Relaxed structures: Se

Biaxial strain was applied to pure Se in the (0001) plane. Positive strain is tensile. The atoms and the rest of the lattice relaxed, so that the only stress is the imposed one.

Se (P3221), relaxed in PBE+D3(BJ) (VASP):
{"group": "P3_221", "cell": {"a": 4.062, "c": 5.134}, "sites": [["Se", "3a", 0, 0.2481, "1/3"]]}

Se (P3221), relaxed in PBE+D3 (Quantum ESPRESSO):
{"group": "P3_221", "cell": {"a": 4.19, "c": 5.118}, "sites": [["Se", "3a", 0, 0.2379, "1/3"]]}

Se (P3221), relaxed in r2SCAN+rVV10 (VASP):
{"group": "P3_221", "cell": {"a": 4.295, "c": 5.038}, "sites": [["Se", "3a", 0, 0.2287, "1/3"]]}

Se (P3221), relaxed in vdW-DF-cx (SIESTA):
{"group": "P3_221", "cell": {"a": 4.098, "c": 5.228}, "sites": [["Se", "3a", 0, 0.2518, "1/3"]]}

Se (P3221), -1% biaxial strain in the (0001) plane, relaxed in PBE+D3(BJ) (VASP):
{"group": "P3_221", "cell": {"a": 4.022, "c": 5.162}, "sites": [["Se", "3a", 0, 0.2503, "1/3"]]}

Se (P3221), -1% biaxial strain in the (0001) plane, relaxed in PBE+D3 (Quantum ESPRESSO):
{"group": "P3_221", "cell": {"a": 4.149, "c": 5.14}, "sites": [["Se", "3a", 0, 0.2401, "1/3"]]}

Se (P3221), -1% biaxial strain in the (0001) plane, relaxed in r2SCAN+rVV10 (VASP):
{"group": "P3_221", "cell": {"a": 4.252, "c": 5.063}, "sites": [["Se", "3a", 0, 0.2305, "1/3"]]}

Se (P3221), -1% biaxial strain in the (0001) plane, relaxed in vdW-DF-cx (SIESTA):
{"group": "P3_221", "cell": {"a": 4.057, "c": 5.265}, "sites": [["Se", "3a", 0, 0.2535, "1/3"]]}

Se (P3221), -0.5% biaxial strain in the (0001) plane, relaxed in PBE+D3(BJ) (VASP):
{"group": "P3_221", "cell": {"a": 4.042, "c": 5.148}, "sites": [["Se", "3a", 0, 0.2492, "1/3"]]}

Se (P3221), -0.5% biaxial strain in the (0001) plane, relaxed in PBE+D3 (Quantum ESPRESSO):
{"group": "P3_221", "cell": {"a": 4.17, "c": 5.128}, "sites": [["Se", "3a", 0, 0.2389, "1/3"]]}

Se (P3221), -0.5% biaxial strain in the (0001) plane, relaxed in r2SCAN+rVV10 (VASP):
{"group": "P3_221", "cell": {"a": 4.274, "c": 5.05}, "sites": [["Se", "3a", 0, 0.2296, "1/3"]]}

Se (P3221), -0.5% biaxial strain in the (0001) plane, relaxed in vdW-DF-cx (SIESTA):
{"group": "P3_221", "cell": {"a": 4.077, "c": 5.246}, "sites": [["Se", "3a", 0, 0.2527, "1/3"]]}

Se (P3221), +0.5% biaxial strain in the (0001) plane, relaxed in PBE+D3(BJ) (VASP):
{"group": "P3_221", "cell": {"a": 4.082, "c": 5.119}, "sites": [["Se", "3a", 0, 0.247, "1/3"]]}

Se (P3221), +0.5% biaxial strain in the (0001) plane, relaxed in PBE+D3 (Quantum ESPRESSO):
{"group": "P3_221", "cell": {"a": 4.212, "c": 5.107}, "sites": [["Se", "3a", 0, 0.2366, "1/3"]]}

Se (P3221), +0.5% biaxial strain in the (0001) plane, relaxed in r2SCAN+rVV10 (VASP):
{"group": "P3_221", "cell": {"a": 4.317, "c": 5.026}, "sites": [["Se", "3a", 0, 0.2277, "1/3"]]}

Se (P3221), +0.5% biaxial strain in the (0001) plane, relaxed in vdW-DF-cx (SIESTA):
{"group": "P3_221", "cell": {"a": 4.118, "c": 5.211}, "sites": [["Se", "3a", 0, 0.251, "1/3"]]}

Se (P3221), +1% biaxial strain in the (0001) plane, relaxed in PBE+D3(BJ) (VASP):
{"group": "P3_221", "cell": {"a": 4.103, "c": 5.106}, "sites": [["Se", "3a", 0, 0.2459, "1/3"]]}

Se (P3221), +1% biaxial strain in the (0001) plane, relaxed in PBE+D3 (Quantum ESPRESSO):
{"group": "P3_221", "cell": {"a": 4.233, "c": 5.097}, "sites": [["Se", "3a", 0, 0.2354, "1/3"]]}

Se (P3221), +1% biaxial strain in the (0001) plane, relaxed in r2SCAN+rVV10 (VASP):
{"group": "P3_221", "cell": {"a": 4.338, "c": 5.015}, "sites": [["Se", "3a", 0, 0.2268, "1/3"]]}

Se (P3221), +1% biaxial strain in the (0001) plane, relaxed in vdW-DF-cx (SIESTA):
{"group": "P3_221", "cell": {"a": 4.139, "c": 5.194}, "sites": [["Se", "3a", 0, 0.25, "1/3"]]}

Se (P3221), +1% biaxial strain in the (0001) plane, other dimensions held, relaxed in PBE+D3(BJ) (VASP):
{"group": "P3_221", "cell": {"a": 4.103, "c": 5.133}, "sites": [["Se", "3a", 0, 0.2448, "1/3"]]}

Se (P3221), +1% biaxial strain in the (0001) plane, other dimensions held, relaxed in PBE+D3 (Quantum ESPRESSO):
{"group": "P3_221", "cell": {"a": 4.233, "c": 5.117}, "sites": [["Se", "3a", 0, 0.2348, "1/3"]]}

Se (P3221), +1% biaxial strain in the (0001) plane, other dimensions held, relaxed in r2SCAN+rVV10 (VASP):
{"group": "P3_221", "cell": {"a": 4.338, "c": 5.038}, "sites": [["Se", "3a", 0, 0.2261, "1/3"]]}

Se (P3221), +1% biaxial strain in the (0001) plane, other dimensions held, relaxed in vdW-DF-cx (SIESTA):
{"group": "P3_221", "cell": {"a": 4.139, "c": 5.228}, "sites": [["Se", "3a", 0, 0.2488, "1/3"]]}
